Relaxed structures: In2AsP

In In2AsP, every As atom was replaced by N or Sb. Each began in the structure of In2AsP, and the atoms and the lattice relaxed within its symmetry.

In2SbP (P-4m2), held on the lattice of In2AsP, relaxed in PBE (VASP):
{"group": "P-4m2", "cell": {"a": 4.294, "c": 6.076}, "sites": [["In", "2g", 0, 0.5, 0.7766], ["P", "1a", 0, 0, 0], ["Sb", "1c", 0.5, 0.5, 0.5]]}
